Relaxed structures: NiFe

Films of NiFe with (110) faces were cut to different thicknesses. Each has the bulk's composition, and bare surfaces. Indices refer to the conventional cell of the ordered crystal (P4/mmm). On the cubic axes of the simpler crystal in which Fe and Ni aren't told apart, (110) is of the type {100}. The in-plane lattice was held at the bulk's, and all atoms relaxed.

NiFe (P4/mmm), spin-polarized, relaxed in PBEsol (VASP):
{"group": "P4/mmm", "cell": {"a": 2.422, "c": 10.972}, "sites": [["Fe", "1a", 0, 0, 0], ["Fe", "2h", 0.5, 0.5, 0.1755], ["Ni", "1d", 0.5, 0.5, 0.5], ["Ni", "2g", 0, 0, 0.3391]]}

The (110) surface of NiFe (P4/mmm), 3.4 Å film, spin-polarized, relaxed in PBEsol (VASP):
12
Lattice="10.9699 0 0 0 3.4256 0 0 0 14.7141" pbc="T T F"
Fe 1.982 0 6.513
Ni 5.485 0 6.534
Fe 8.987 0 6.513
Fe 0 1.713 6.578
Ni 3.74 1.713 6.559
Ni 7.23 1.713 6.559
Fe 0 0 8.136
Ni 3.74 0 8.155
Ni 7.23 0 8.155
Fe 1.982 1.713 8.201
Ni 5.485 1.713 8.18
Fe 8.987 1.713 8.201

The (110) surface of NiFe (P4/mmm), 5.1 Å film, spin-polarized, relaxed in PBEsol (VASP):
18
Lattice="10.9699 0 0 0 3.4256 0 0 0 16.4282" pbc="T T F"
Fe 1.963 0 6.473
Ni 5.485 0 6.533
Fe 9.007 0 6.473
Fe 0 1.713 6.533
Ni 3.712 1.713 6.542
Ni 7.258 1.713 6.542
Fe 0 0 8.214
Ni 3.718 0 8.214
Ni 7.252 0 8.214
Fe 1.928 1.713 8.214
Ni 5.485 1.713 8.214
Fe 9.042 1.713 8.214
Ni 5.485 0 9.895
Fe 0 1.713 9.895
Ni 3.712 1.713 9.887
Ni 7.258 1.713 9.887
Fe 1.963 0 9.955
Fe 9.007 0 9.955

The (110) surface of NiFe (P4/mmm), 6.9 Å film, spin-polarized, relaxed in PBEsol (VASP):
24
Lattice="10.9699 0 0 0 3.4256 0 0 0 18.1423" pbc="T T F"
Fe 1.952 0 6.47
Ni 5.485 0 6.526
Fe 9.018 0 6.47
Fe 0 1.713 6.535
Ni 3.718 1.713 6.547
Ni 7.252 1.713 6.547
Fe 0 0 8.202
Ni 3.712 0 8.199
Ni 7.258 0 8.199
Fe 1.924 1.713 8.198
Ni 5.485 1.713 8.196
Fe 9.046 1.713 8.198
Fe 1.924 0 9.944
Ni 5.485 0 9.946
Fe 9.046 0 9.944
Fe 0 1.713 9.941
Ni 3.712 1.713 9.943
Ni 7.258 1.713 9.943
Fe 0 0 11.607
Ni 3.718 0 11.595
Ni 7.252 0 11.595
Ni 5.485 1.713 11.617
Fe 1.952 1.713 11.672
Fe 9.018 1.713 11.672
